Magnetic moments of LiCo2P2O8 (C2)

The starting structure is Materials Project mp-753804.

VASP relaxed the atoms and the lattice in PBE+U, with PBE PAW potentials (Li_sv, O, P, Co), a 520 eV cutoff, Gaussian smearing of 0.05 eV, U = 3.32 eV on Co d and 4×3×3 k-points along the computed cell's own vectors. r2SCAN was run once at that geometry, with no U, from the same starting spins. The spins are collinear and spin–orbit coupling is left out, so no moment has an orbital part. An atom's moment is the part within a sphere round it, so the atoms' moments needn't add up to the cell's. In a test, such moments on V to Ni lay typically 0.2 to 0.4 μB from measured ordered moments. In a test, a search of spin orders like the one below ended with antiparallel spins for three in four known antiferromagnets, and with parallel ones for seven in eight ferromagnets.

Computing times, on virtual CPUs of a shared Intel Xeon server
Method | k-points | Work | Runs | Total CPU time
PBE+U (VASP) | 4×3×3 | 1 cell of 26 atoms, relaxed | 26 | 27 h
r2SCAN (VASP) | 4×3×3 | 1 cell of 26 atoms, fixed geometry | 1 | 79 min
A total includes any relaxation, mostly from another method's geometry, and further runs for band edges, spin states, other properties or references, whose cells and meshes can differ.

The PBE+U formation energy is against the pure elements, each relaxed by the same method but with no U on Co. It includes the fitted corrections of Wang et al. (2021) that the Materials Project uses: −0.687 eV for each O and −1.638 eV for each Co. In a test on known compounds, such values lay typically 0.05 eV per atom from measured enthalpies, and over 0.18 in one case of ten. It doesn't show whether the crystal is stable against other compounds.

Net spin moment of the 26-atom cell: PBE+U gives 0.00 μB, r2SCAN gives 0.00 μB
Formation energy: PBE+U gives −2.258 eV/atom
Volume: PBE+U gives 13.79 Å³ per atom

In PBE+U the state given has antiparallel spins that cancel, and a gap at the computed k-points. Its spins started with sizes of 4 μB on Co. The cell was doubled to hold this order. The crystal was first relaxed from a start with parallel spins, and two other patterns of signs were then tried at that geometry. The lower lay 14 meV per atom of Co below the first state, so it was relaxed in its turn and is the one given. The first had parallel spins, with a net moment of 14.00 μB for this cell. An order that wasn't tried may lie lower. The relaxation kept the symmetry of the atoms and their starting spins. Any distortions of under 0.02 Å were then averaged out.

The crystal is monoclinic (C2). Its 26-atom cell in POSCAR format:
LiCo2P2O8
1.0
6.7546 0 -0.0206
-0.0275 0 6.8768
0 -7.7193 0
Li O P Co
2 16 4 4
Direct
0.5 0 0.0081
0 0 0.5081
0.5743 0.2512 0.881
0.4491 0.2043 0.3439
0.2212 0.0696 0.124
0.7311 0.5616 0.1492
0.7788 0.9304 0.124
0.2689 0.4384 0.1492
0.5509 0.7957 0.3439
0.4257 0.7488 0.881
0.0743 0.2512 0.381
0.9491 0.2043 0.8439
0.7212 0.0696 0.624
0.2311 0.5616 0.6492
0.2788 0.9304 0.624
0.7689 0.4384 0.6492
0.0509 0.7957 0.8439
0.9257 0.7488 0.381
0.2518 0.7502 0.7505
0.7482 0.2498 0.7505
0.7518 0.7502 0.2505
0.2482 0.2498 0.2505
0.5 0 0.491
0.5 0.5 0.0036
0 0 0.991
0 0.5 0.5036

Spin moments in μB, in the same order of atoms:
PBE+U: 0.00 0.00 0.02 0.16 −0.13 0.05 −0.13 0.05 0.16 0.02 −0.02 −0.16 0.13 −0.05 0.13 −0.05 −0.16 −0.02 0.00 0.00 0.00 0.00 3.04 2.74 −3.04 −2.74
r2SCAN: 0.00 0.00 0.04 0.16 −0.13 0.07 −0.13 0.07 0.16 0.04 −0.04 −0.16 0.13 −0.07 0.13 −0.07 −0.16 −0.04 0.00 0.00 0.00 0.00 2.96 2.76 −2.96 −2.76